CsSrCl3 (P1)

This crystal was modelled from CsSrBr3 (P1) by replacing Br by Cl.

How was it computed?
We optimised the atoms and lattice with plane-wave PBE in GPAW. We then ran the hybrid HSE06@PBE (GPAW) and LDA (VASP) on the result.

Computing times, on virtual CPUs of a shared server
Method | k-points | One run
PBE (GPAW) | 5×5×5 | 78 s on 2 CPUs
LDA (VASP) | 5×5×5 | not given
HSE06@PBE (GPAW) | 3×3×3 | 57 s on 2 CPUs
One run is the wall time to compute the 5-atom cell from scratch, at fixed geometry with those k-points, plus any analysis of its bands, orbitals and charges, which differs between methods.

A machine-learned potential finds that this structure, once disturbed, distorts and gains at least 15 meV per atom. The HSE06@PBE k-mesh misses a band edge, which was reached by a step of 0.10 eV along the PBE bands.

What does the calculation predict?
Property | Method and value
Band gap (eV) | PBE gives 5.00, HSE06@PBE gives 6.27, LDA gives 4.57
Formation energy (eV/atom) | PBE gives −2.348
Volume per atom (Å³) | PBE gives 37.30
Harmonic-mean electron mass (m_e) | PBE gives 0.425, LDA gives 0.405
Harmonic-mean hole mass (m_e) | LDA gives 2.08

In PBE the gap is indirect; the valence edge is mainly Cl p. mBJ in the program VASP has no result, as it failed a test of convergence.

What is known of its stability?
The machine-learned potential PET-OMat-S relaxes the crystal into a higher symmetry, or very nearly so.

Where are the atoms?
data_CsSrCl3
_symmetry_space_group_name_H-M 'P1'
_symmetry_Int_Tables_number 1
_cell_length_a 5.713
_cell_length_b 5.713
_cell_length_c 5.713
_cell_angle_alpha 89.96
_cell_angle_beta 89.98
_cell_angle_gamma 89.98
loop_
_atom_site_label
_atom_site_fract_x
_atom_site_fract_y
_atom_site_fract_z
Cl1 0.9998 0.4991 0.4833
Cl2 0.4983 0.4987 0.9873
Cl3 0.4986 0.0015 0.4833
Sr1 0.5 0.5019 0.4879
Cs1 0.0034 0.0088 0.9982

Sr has 6 Cl at 2.85 to 2.86 Å.